Relaxed structures: CsPbIClBr

Shear strain was applied to CsPbIClBr between [010] and [100]. The strain is the decrease of the right angle between them, in hundredths of a radian. Indices refer to the conventional cell of the ordered crystal (Pmmm). Only the atoms relaxed in the strained cells.

CsPbIClBr (Pmmm), +1.5% shear strain between [010] and [100], relaxed in PBEsol (Quantum ESPRESSO):
{"group": "P2/m", "cell": {"a": 5.603, "b": 6.296, "c": 5.903, "beta": 90.86}, "sites": [["Br", "1c", 0, 0, 0.5], ["Cl", "1d", 0.5, 0, 0], ["Cs", "1h", 0.5, 0.5, 0.5], ["I", "1b", 0, 0.5, 0], ["Pb", "1a", 0, 0, 0]]}

CsPbIClBr (Pmmm), +3% shear strain between [010] and [100], relaxed in PBEsol (Quantum ESPRESSO):
{"group": "P2/m", "cell": {"a": 5.604, "b": 6.296, "c": 5.904, "beta": 91.72}, "sites": [["Br", "1c", 0, 0, 0.5], ["Cl", "1d", 0.5, 0, 0], ["Cs", "1h", 0.5, 0.5, 0.5], ["I", "1b", 0, 0.5, 0], ["Pb", "1a", 0, 0, 0]]}

CsPbIClBr (Pmmm), +4.5% shear strain between [010] and [100], relaxed in PBEsol (Quantum ESPRESSO):
{"group": "P2/m", "cell": {"a": 5.605, "b": 6.296, "c": 5.905, "beta": 92.58}, "sites": [["Br", "1c", 0, 0, 0.5], ["Cl", "1d", 0.5, 0, 0], ["Cs", "1h", 0.5, 0.5, 0.5], ["I", "1b", 0, 0.5, 0], ["Pb", "1a", 0, 0, 0]]}
